Relaxed structures: Sc6O

In Sc6O, every Sc atom was replaced by Ti or Y. Each began in the structure of Sc6O, and the atoms and the lattice relaxed within its symmetry.

Sc6O (P-31m), relaxed in TPSS (VASP):
{"group": "P-31m", "cell": {"a": 5.674, "c": 5.181}, "sites": [["O", "1a", 0, 0, 0], ["Sc", "6k", 0, 0.3242, 0.2469]]}

Ti6O (P-31m), relaxed in TPSS (VASP):
{"group": "P-31m", "cell": {"a": 5.074, "c": 4.718}, "sites": [["O", "1a", 0, 0, 0], ["Ti", "6k", 0, 0.3326, 0.2607]]}

Y6O (P-31m), relaxed in PBEsol (our DFT code):
{"group": "P-31m", "cell": {"a": 6.176, "c": 5.594}, "sites": [["O", "1a", 0, 0, 0], ["Y", "6k", 0, 0.3218, 0.2439]]}

Y6O (P-31m), relaxed in TPSS (VASP):
{"group": "P-31m", "cell": {"a": 6.235, "c": 5.649}, "sites": [["O", "1a", 0, 0, 0], ["Y", "6k", 0, 0.322, 0.2444]]}

Y6O (P-31m), held on the lattice of Sc6O, relaxed in r2SCAN (our DFT code):
{"group": "P-31m", "cell": {"a": 5.703, "c": 5.218}, "sites": [["O", "1a", 0, 0, 0], ["Y", "6k", 0, 0.3291, 0.249]]}

Y6O (P-31m), held on the lattice of Sc6O, relaxed in PBEsol (our DFT code):
{"group": "P-31m", "cell": {"a": 5.632, "c": 5.132}, "sites": [["O", "1a", 0, 0, 0], ["Y", "6k", 0, 0.3309, 0.2485]]}

Y6O (P-31m), held on the lattice of Sc6O, relaxed in TPSS (VASP):
{"group": "P-31m", "cell": {"a": 5.674, "c": 5.181}, "sites": [["O", "1a", 0, 0, 0], ["Y", "6k", 0, 0.3308, 0.2489]]}
